Relaxed structures: TaV2C2

In TaV2C2, one V atom in 14 was replaced by Mn or Zr. All runs used one cell of 35 atoms, in which the atoms and the lattice relaxed.

TaV2C2 (R-3m), relaxed in HSE06:
{"group": "R-3m", "cell": {"a": 3.002, "c": 20.886}, "sites": [["C", "6c", 0, 0, 0.3991], ["Ta", "3a", 0, 0, 0], ["V", "6c", 0, 0, 0.2192]]}

TaV2C2 (R-3m), relaxed in HSE12:
{"group": "R-3m", "cell": {"a": 2.995, "c": 20.847}, "sites": [["C", "6c", 0, 0, 0.3993], ["Ta", "3a", 0, 0, 0], ["V", "6c", 0, 0, 0.219]]}

Mn substituting for V in TaV2C2 (R-3m), 1 in 14, spin-polarized, relaxed in r2SCAN:
{"group": "R3", "cell": {"a": 7.99, "c": 21.042}, "sites": [["C", "3a", 0, 0, 0.6841], ["C", "3a", 0, 0, 0.8876], ["C", "9b", 0.0473, 0.2383, 0.351], ["C", "9b", 0.0478, 0.2386, 0.5537], ["C", "9b", 0.1412, 0.7145, 0.6841], ["C", "9b", 0.1428, 0.7146, 0.8875], ["Mn", "3a", 0, 0, 0.0674], ["Ta", "3a", 0, 0, 0.2861], ["Ta", "9b", 0.0477, 0.2381, 0.9524], ["Ta", "9b", 0.1444, 0.7158, 0.2851], ["V", "3a", 0, 0, 0.5051], ["V", "9b", 0.0474, 0.2385, 0.1723], ["V", "9b", 0.0494, 0.2384, 0.7327], ["V", "9b", 0.1419, 0.714, 0.066], ["V", "9b", 0.1424, 0.7132, 0.5052]]}

Mn substituting for V in TaV2C2 (R-3m), 1 in 14, spin-polarized, relaxed in PBEsol:
{"group": "R3", "cell": {"a": 7.938, "c": 20.863}, "sites": [["C", "3a", 0, 0, 0.6845], ["C", "3a", 0, 0, 0.8875], ["C", "9b", 0.0469, 0.2381, 0.5537], ["C", "9b", 0.0475, 0.2382, 0.3512], ["C", "9b", 0.1428, 0.7148, 0.8871], ["C", "9b", 0.1428, 0.7142, 0.685], ["Mn", "3a", 0, 0, 0.0642], ["Ta", "3a", 0, 0, 0.286], ["Ta", "9b", 0.0477, 0.2382, 0.9525], ["Ta", "9b", 0.1431, 0.7146, 0.2854], ["V", "3a", 0, 0, 0.5047], ["V", "9b", 0.0476, 0.2372, 0.1714], ["V", "9b", 0.049, 0.2387, 0.7333], ["V", "9b", 0.1422, 0.7147, 0.0664], ["V", "9b", 0.1432, 0.7139, 0.505]]}

Zr substituting for V in TaV2C2 (R-3m), 1 in 14, relaxed in r2SCAN:
{"group": "R3", "cell": {"a": 8.039, "c": 21.231}, "sites": [["C", "3a", 0, 0, 0.113], ["C", "3a", 0, 0, 0.317], ["C", "9b", 0.0474, 0.8101, 0.7786], ["C", "9b", 0.049, 0.8028, 0.985], ["C", "9b", 0.1415, 0.4286, 0.3163], ["C", "9b", 0.1458, 0.4274, 0.1125], ["Ta", "3a", 0, 0, 0.7143], ["Ta", "9b", 0.0494, 0.8115, 0.3815], ["Ta", "9b", 0.1429, 0.4288, 0.7145], ["V", "3a", 0, 0, 0.4945], ["V", "9b", 0.0428, 0.8098, 0.6015], ["V", "9b", 0.0443, 0.8065, 0.1616], ["V", "9b", 0.1365, 0.4214, 0.4914], ["V", "9b", 0.1447, 0.4324, 0.9352], ["Zr", "3a", 0, 0, 0.9266]]}

Zr substituting for V in TaV2C2 (R-3m), 1 in 14, relaxed in PBEsol:
{"group": "R3", "cell": {"a": 7.997, "c": 21.084}, "sites": [["C", "3a", 0, 0, 0.0313], ["C", "3a", 0, 0, 0.8274], ["C", "9b", 0.0473, 0.81, 0.4931], ["C", "9b", 0.0489, 0.8029, 0.699], ["C", "9b", 0.1414, 0.4286, 0.0305], ["C", "9b", 0.1459, 0.4276, 0.8269], ["Ta", "3a", 0, 0, 0.4287], ["Ta", "9b", 0.0496, 0.8116, 0.0958], ["Ta", "9b", 0.143, 0.4289, 0.4288], ["V", "3a", 0, 0, 0.2089], ["V", "9b", 0.0432, 0.81, 0.3158], ["V", "9b", 0.0441, 0.8064, 0.8758], ["V", "9b", 0.1364, 0.4213, 0.2059], ["V", "9b", 0.1449, 0.4324, 0.6494], ["Zr", "3a", 0, 0, 0.6407]]}

Zr substituting for V in TaV2C2 (R-3m), 1 in 14, relaxed in HSE06:
{"group": "R3", "cell": {"a": 7.993, "c": 21.099}, "sites": [["C", "3a", 0, 0, 0.6836], ["C", "3a", 0, 0, 0.8864], ["C", "9b", 0.0462, 0.2382, 0.3511], ["C", "9b", 0.0521, 0.2395, 0.5535], ["C", "9b", 0.1354, 0.7159, 0.6822], ["C", "9b", 0.1436, 0.7141, 0.8873], ["Ta", "3a", 0, 0, 0.2859], ["Ta", "9b", 0.0473, 0.2378, 0.9522], ["Ta", "9b", 0.1452, 0.7164, 0.2851], ["V", "3a", 0, 0, 0.5053], ["V", "9b", 0.0456, 0.2343, 0.7316], ["V", "9b", 0.0483, 0.2458, 0.1752], ["V", "9b", 0.1399, 0.711, 0.5048], ["V", "9b", 0.1423, 0.7088, 0.0654], ["Zr", "3a", 0, 0, 0.0735]]}

Zr substituting for V in TaV2C2 (R-3m), 1 in 14, relaxed in HSE12:
{"group": "R3", "cell": {"a": 7.976, "c": 21.065}, "sites": [["C", "3a", 0, 0, 0.5409], ["C", "3a", 0, 0, 0.7434], ["C", "9b", 0.0463, 0.2383, 0.2085], ["C", "9b", 0.0523, 0.2396, 0.4105], ["C", "9b", 0.1351, 0.7159, 0.5394], ["C", "9b", 0.1438, 0.7142, 0.7443], ["Ta", "3a", 0, 0, 0.1432], ["Ta", "9b", 0.0473, 0.2377, 0.8094], ["Ta", "9b", 0.1454, 0.7165, 0.1422], ["V", "3a", 0, 0, 0.3624], ["V", "9b", 0.0454, 0.2343, 0.5889], ["V", "9b", 0.0483, 0.246, 0.0322], ["V", "9b", 0.1399, 0.711, 0.3618], ["V", "9b", 0.142, 0.7084, 0.9227], ["Zr", "3a", 0, 0, 0.9307]]}
